Relaxed structures: Pb3CdSn2S6

Biaxial strain was applied to Pb3CdSn2S6 in the (100) plane. Positive strain is tensile. Indices refer to the conventional cell of the ordered crystal (Cmmm). The atoms and the rest of the lattice relaxed, so that the only stress is the imposed one.

Pb3CdSn2S6 (Cmmm), unstable to distortion according to a learned potential, relaxed in PBEsol (VASP):
{"group": "Cmmm", "cell": {"a": 5.804, "b": 17.202, "c": 5.801}, "sites": [["Cd", "2b", 0, 0.5, 0], ["Pb", "2d", 0, 0, 0.5], ["Pb", "4i", 0, 0.1652, 0], ["S", "2a", 0, 0, 0], ["S", "2c", 0, 0.5, 0.5], ["S", "4i", 0, 0.3473, 0], ["S", "4j", 0, 0.1705, 0.5], ["Sn", "4j", 0, 0.3375, 0.5]]}

Pb3CdSn2S6 (Cmmm), -1.5% biaxial strain in the (100) plane, relaxed in r2SCAN (VASP):
{"group": "Cmmm", "cell": {"a": 5.902, "b": 17.15, "c": 5.786}, "sites": [["Cd", "2b", 0, 0.5, 0], ["Pb", "2d", 0, 0, 0.5], ["Pb", "4i", 0, 0.1653, 0], ["S", "2a", 0, 0, 0], ["S", "2c", 0, 0.5, 0.5], ["S", "4i", 0, 0.3476, 0], ["S", "4j", 0, 0.1702, 0.5], ["Sn", "4j", 0, 0.3377, 0.5]]}

Pb3CdSn2S6 (Cmmm), -1.5% biaxial strain in the (100) plane, relaxed in PBEsol (VASP):
{"group": "Cmmm", "cell": {"a": 5.828, "b": 16.944, "c": 5.714}, "sites": [["Cd", "2b", 0, 0.5, 0], ["Pb", "2d", 0, 0, 0.5], ["Pb", "4i", 0, 0.166, 0], ["S", "2a", 0, 0, 0], ["S", "2c", 0, 0.5, 0.5], ["S", "4i", 0, 0.3464, 0], ["S", "4j", 0, 0.1708, 0.5], ["Sn", "4j", 0, 0.3372, 0.5]]}

Pb3CdSn2S6 (Cmmm), -0.75% biaxial strain in the (100) plane, relaxed in r2SCAN (VASP):
{"group": "Cmmm", "cell": {"a": 5.889, "b": 17.281, "c": 5.83}, "sites": [["Cd", "2b", 0, 0.5, 0], ["Pb", "2d", 0, 0, 0.5], ["Pb", "4i", 0, 0.1648, 0], ["S", "2a", 0, 0, 0], ["S", "2c", 0, 0.5, 0.5], ["S", "4i", 0, 0.3482, 0], ["S", "4j", 0, 0.1699, 0.5], ["Sn", "4j", 0, 0.3379, 0.5]]}

Pb3CdSn2S6 (Cmmm), -0.75% biaxial strain in the (100) plane, relaxed in PBEsol (VASP):
{"group": "Cmmm", "cell": {"a": 5.816, "b": 17.073, "c": 5.757}, "sites": [["Cd", "2b", 0, 0.5, 0], ["Pb", "2d", 0, 0, 0.5], ["Pb", "4i", 0, 0.1657, 0], ["S", "2a", 0, 0, 0], ["S", "2c", 0, 0.5, 0.5], ["S", "4i", 0, 0.3468, 0], ["S", "4j", 0, 0.1707, 0.5], ["Sn", "4j", 0, 0.3374, 0.5]]}

Pb3CdSn2S6 (Cmmm), +0.75% biaxial strain in the (100) plane, relaxed in r2SCAN (VASP):
{"group": "Cmmm", "cell": {"a": 5.863, "b": 17.542, "c": 5.918}, "sites": [["Cd", "2b", 0, 0.5, 0], ["Pb", "2d", 0, 0, 0.5], ["Pb", "4i", 0, 0.1634, 0], ["S", "2a", 0, 0, 0], ["S", "2c", 0, 0.5, 0.5], ["S", "4i", 0, 0.3497, 0], ["S", "4j", 0, 0.1692, 0.5], ["Sn", "4j", 0, 0.3387, 0.5]]}

Pb3CdSn2S6 (Cmmm), +0.75% biaxial strain in the (100) plane, relaxed in PBEsol (VASP):
{"group": "Cmmm", "cell": {"a": 5.792, "b": 17.331, "c": 5.844}, "sites": [["Cd", "2b", 0, 0.5, 0], ["Pb", "2d", 0, 0, 0.5], ["Pb", "4i", 0, 0.1647, 0], ["S", "2a", 0, 0, 0], ["S", "2c", 0, 0.5, 0.5], ["S", "4i", 0, 0.3479, 0], ["S", "4j", 0, 0.1703, 0.5], ["Sn", "4j", 0, 0.3378, 0.5]]}

Pb3CdSn2S6 (Cmmm), +1.5% biaxial strain in the (100) plane, relaxed in r2SCAN (VASP):
{"group": "Cmmm", "cell": {"a": 5.851, "b": 17.673, "c": 5.962}, "sites": [["Cd", "2b", 0, 0.5, 0], ["Pb", "2d", 0, 0, 0.5], ["Pb", "4i", 0, 0.1625, 0], ["S", "2a", 0, 0, 0], ["S", "2c", 0, 0.5, 0.5], ["S", "4i", 0, 0.3507, 0], ["S", "4j", 0, 0.1687, 0.5], ["Sn", "4j", 0, 0.3393, 0.5]]}

Pb3CdSn2S6 (Cmmm), +1.5% biaxial strain in the (100) plane, relaxed in PBEsol (VASP):
{"group": "Cmmm", "cell": {"a": 5.781, "b": 17.46, "c": 5.888}, "sites": [["Cd", "2b", 0, 0.5, 0], ["Pb", "2d", 0, 0, 0.5], ["Pb", "4i", 0, 0.164, 0], ["S", "2a", 0, 0, 0], ["S", "2c", 0, 0.5, 0.5], ["S", "4i", 0, 0.3487, 0], ["S", "4j", 0, 0.17, 0.5], ["Sn", "4j", 0, 0.3381, 0.5]]}

Pb3CdSn2S6 (Cmmm), +1.5% biaxial strain in the (100) plane, other dimensions held, relaxed in r2SCAN (VASP):
{"group": "Cmmm", "cell": {"a": 5.876, "b": 17.673, "c": 5.962}, "sites": [["Cd", "2b", 0, 0.5, 0], ["Pb", "2d", 0, 0, 0.5], ["Pb", "4i", 0, 0.1623, 0], ["S", "2a", 0, 0, 0], ["S", "2c", 0, 0.5, 0.5], ["S", "4i", 0, 0.3509, 0], ["S", "4j", 0, 0.1686, 0.5], ["Sn", "4j", 0, 0.3394, 0.5]]}

Pb3CdSn2S6 (Cmmm), +1.5% biaxial strain in the (100) plane, other dimensions held, relaxed in PBEsol (VASP):
{"group": "Cmmm", "cell": {"a": 5.804, "b": 17.46, "c": 5.888}, "sites": [["Cd", "2b", 0, 0.5, 0], ["Pb", "2d", 0, 0, 0.5], ["Pb", "4i", 0, 0.1639, 0], ["S", "2a", 0, 0, 0], ["S", "2c", 0, 0.5, 0.5], ["S", "4i", 0, 0.3488, 0], ["S", "4j", 0, 0.17, 0.5], ["Sn", "4j", 0, 0.3381, 0.5]]}
